Relaxed structures: Sc3RuPd2

One point defect at a time was put into Sc3RuPd2: Ru vacancy; Sc-on-Ru antisite; Pd vacancy. The perfect cell has 24 atoms. Its lattice was held, and the atoms relaxed.

Sc3RuPd2 (P4/mmm), relaxed in r2SCAN (VASP):
{"group": "P4/mmm", "cell": {"a": 3.251, "c": 9.865}, "sites": [["Pd", "2h", 0.5, 0.5, 0.1668], ["Ru", "1d", 0.5, 0.5, 0.5], ["Sc", "1a", 0, 0, 0], ["Sc", "2g", 0, 0, 0.3444]]}

Sc3RuPd2 (P4/mmm), relaxed in PBEsol (VASP):
{"group": "P4/mmm", "cell": {"a": 3.217, "c": 9.789}, "sites": [["Pd", "2h", 0.5, 0.5, 0.1673], ["Ru", "1d", 0.5, 0.5, 0.5], ["Sc", "1a", 0, 0, 0], ["Sc", "2g", 0, 0, 0.3441]]}

A neutral Ru vacancy in Sc3RuPd2 (P4/mmm), 24-atom cell, relaxed in r2SCAN (VASP):
{"group": "I4/mmm", "cell": {"a": 6.502, "c": 19.73}, "sites": [["Pd", "4e", 0, 0, 0.1639], ["Pd", "4e", 0, 0, 0.3297], ["Pd", "8g", 0, 0.5, 0.166], ["Ru", "2a", 0, 0, 0], ["Ru", "4c", 0, 0.5, 0], ["Sc", "8f", 0.25, 0.25, 0.25], ["Sc", "16m", 0.2495, 0.2495, 0.0782]]}

A neutral Ru vacancy in Sc3RuPd2 (P4/mmm), 24-atom cell, relaxed in PBEsol (VASP):
{"group": "I4/mmm", "cell": {"a": 6.433, "c": 19.578}, "sites": [["Pd", "4e", 0, 0, 0.1636], ["Pd", "4e", 0, 0, 0.3296], ["Pd", "8g", 0, 0.5, 0.1657], ["Ru", "2a", 0, 0, 0], ["Ru", "4c", 0, 0.5, 0], ["Sc", "8f", 0.25, 0.25, 0.25], ["Sc", "16m", 0.25, 0.25, 0.0782]]}

A neutral Sc-on-Ru antisite in Sc3RuPd2 (P4/mmm), 24-atom cell, relaxed in r2SCAN (VASP):
{"group": "I4/mmm", "cell": {"a": 6.502, "c": 19.73}, "sites": [["Pd", "4e", 0, 0, 0.1731], ["Pd", "4e", 0, 0, 0.3384], ["Pd", "8g", 0, 0.5, 0.1678], ["Ru", "2a", 0, 0, 0], ["Ru", "4c", 0, 0.5, 0], ["Sc", "2b", 0, 0, 0.5], ["Sc", "8f", 0.25, 0.25, 0.25], ["Sc", "16m", 0.2384, 0.2384, 0.0815]]}

A neutral Sc-on-Ru antisite in Sc3RuPd2 (P4/mmm), 24-atom cell, relaxed in PBEsol (VASP):
{"group": "I4/mmm", "cell": {"a": 6.433, "c": 19.578}, "sites": [["Pd", "4e", 0, 0, 0.173], ["Pd", "4e", 0, 0, 0.3373], ["Pd", "8g", 0, 0.5, 0.1676], ["Ru", "2a", 0, 0, 0], ["Ru", "4c", 0, 0.5, 0], ["Sc", "2b", 0, 0, 0.5], ["Sc", "8f", 0.25, 0.25, 0.25], ["Sc", "16m", 0.2391, 0.2391, 0.0815]]}

A neutral Pd vacancy in Sc3RuPd2 (P4/mmm), 24-atom cell, relaxed in r2SCAN (VASP):
{"group": "I4mm", "cell": {"a": 6.502, "c": 19.73}, "sites": [["Pd", "2a", 0, 0, 0.1657], ["Pd", "2a", 0, 0, 0.6713], ["Pd", "2a", 0, 0, 0.833], ["Pd", "4b", 0, 0.5, 0.1663], ["Pd", "4b", 0, 0.5, 0.3327], ["Ru", "2a", 0, 0, 0.5015], ["Ru", "2a", 0, 0, 0.9985], ["Ru", "4b", 0, 0.5, 0.4994], ["Sc", "8c", 0.2475, 0.2475, 0.4218], ["Sc", "8c", 0.2481, 0.2481, 0.2503], ["Sc", "8c", 0.2496, 0.2496, 0.0778]]}

A neutral Pd vacancy in Sc3RuPd2 (P4/mmm), 24-atom cell, relaxed in PBEsol (VASP):
{"group": "I4mm", "cell": {"a": 6.433, "c": 19.578}, "sites": [["Pd", "2a", 0, 0, 0.1651], ["Pd", "2a", 0, 0, 0.6714], ["Pd", "2a", 0, 0, 0.8331], ["Pd", "4b", 0, 0.5, 0.1663], ["Pd", "4b", 0, 0.5, 0.3329], ["Ru", "2a", 0, 0, 0.5018], ["Ru", "2a", 0, 0, 0.9983], ["Ru", "4b", 0, 0.5, 0.4993], ["Sc", "8c", 0.2473, 0.2473, 0.4215], ["Sc", "8c", 0.2478, 0.2478, 0.2505], ["Sc", "8c", 0.2497, 0.2497, 0.0779]]}
